Relaxed structures: Rb2AuCl

In Rb2AuCl, every Cl atom was replaced by F, Br or I. Each began in the structure of Rb2AuCl, and the atoms and the lattice relaxed within its symmetry.

Rb2AuCl (R-3m), relaxed in PBEsol (VASP):
{"group": "R-3m", "cell": {"a": 4.697, "c": 23.691}, "sites": [["Au", "3a", 0, 0, 0], ["Cl", "3b", 0, 0, 0.5], ["Rb", "6c", 0, 0, 0.245]]}

Rb2AuCl (R-3m), relaxed in SG4 (VASP):
{"group": "R-3m", "cell": {"a": 4.749, "c": 23.974}, "sites": [["Au", "3a", 0, 0, 0], ["Cl", "3b", 0, 0, 0.5], ["Rb", "6c", 0, 0, 0.2449]]}

Rb2AuCl (R-3m), relaxed in LDA (SIESTA):
{"group": "R-3m", "cell": {"a": 4.572, "c": 23.242}, "sites": [["Au", "3a", 0, 0, 0], ["Cl", "3b", 0, 0, 0.5], ["Rb", "6c", 0, 0, 0.245]]}

Rb2AuF (R-3m), relaxed in PBEsol (VASP):
{"group": "R-3m", "cell": {"a": 4.211, "c": 22.948}, "sites": [["Au", "3a", 0, 0, 0], ["F", "3b", 0, 0, 0.5], ["Rb", "6c", 0, 0, 0.2333]]}

Rb2AuF (R-3m), relaxed in SG4 (VASP):
{"group": "R-3m", "cell": {"a": 4.251, "c": 23.209}, "sites": [["Au", "3a", 0, 0, 0], ["F", "3b", 0, 0, 0.5], ["Rb", "6c", 0, 0, 0.2337]]}

Rb2AuF (R-3m), relaxed in LDA (SIESTA):
{"group": "R-3m", "cell": {"a": 4.008, "c": 22.93}, "sites": [["Au", "3a", 0, 0, 0], ["F", "3b", 0, 0, 0.5], ["Rb", "6c", 0, 0, 0.2323]]}

Rb2AuBr (R-3m), relaxed in PBEsol (VASP):
{"group": "R-3m", "cell": {"a": 4.834, "c": 24.007}, "sites": [["Au", "3a", 0, 0, 0], ["Br", "3b", 0, 0, 0.5], ["Rb", "6c", 0, 0, 0.2488]]}

Rb2AuBr (R-3m), relaxed in SG4 (VASP):
{"group": "R-3m", "cell": {"a": 4.89, "c": 24.286}, "sites": [["Au", "3a", 0, 0, 0], ["Br", "3b", 0, 0, 0.5], ["Rb", "6c", 0, 0, 0.2485]]}

Rb2AuBr (R-3m), relaxed in LDA (SIESTA):
{"group": "R-3m", "cell": {"a": 4.689, "c": 23.569}, "sites": [["Au", "3a", 0, 0, 0], ["Br", "3b", 0, 0, 0.5], ["Rb", "6c", 0, 0, 0.2489]]}

Rb2AuI (R-3m), relaxed in PBEsol (VASP):
{"group": "R-3m", "cell": {"a": 5.015, "c": 24.607}, "sites": [["Au", "3a", 0, 0, 0], ["I", "3b", 0, 0, 0.5], ["Rb", "6c", 0, 0, 0.2545]]}

Rb2AuI (R-3m), relaxed in SG4 (VASP):
{"group": "R-3m", "cell": {"a": 5.073, "c": 24.89}, "sites": [["Au", "3a", 0, 0, 0], ["I", "3b", 0, 0, 0.5], ["Rb", "6c", 0, 0, 0.254]]}

Rb2AuI (R-3m), relaxed in LDA (SIESTA):
{"group": "R-3m", "cell": {"a": 4.849, "c": 24.058}, "sites": [["Au", "3a", 0, 0, 0], ["I", "3b", 0, 0, 0.5], ["Rb", "6c", 0, 0, 0.2549]]}

Rb2AuBr (R-3m), held on the lattice of Rb2AuCl, relaxed in HSE06 (VASP):
{"group": "R-3m", "cell": {"a": 4.827, "c": 24.222}, "sites": [["Au", "3a", 0, 0, 0], ["Br", "3b", 0, 0, 0.5], ["Rb", "6c", 0, 0, 0.248]]}

Rb2AuBr (R-3m), held on the lattice of Rb2AuCl, relaxed in PBEsol (VASP):
{"group": "R-3m", "cell": {"a": 4.697, "c": 23.691}, "sites": [["Au", "3a", 0, 0, 0], ["Br", "3b", 0, 0, 0.5], ["Rb", "6c", 0, 0, 0.2492]]}

Rb2AuBr (R-3m), held on the lattice of Rb2AuCl, relaxed in SG4 (VASP):
{"group": "R-3m", "cell": {"a": 4.749, "c": 23.972}, "sites": [["Au", "3a", 0, 0, 0], ["Br", "3b", 0, 0, 0.5], ["Rb", "6c", 0, 0, 0.2489]]}

Rb2AuBr (R-3m), held on the lattice of Rb2AuCl, relaxed in LDA (SIESTA):
{"group": "R-3m", "cell": {"a": 4.572, "c": 23.242}, "sites": [["Au", "3a", 0, 0, 0], ["Br", "3b", 0, 0, 0.5], ["Rb", "6c", 0, 0, 0.249]]}
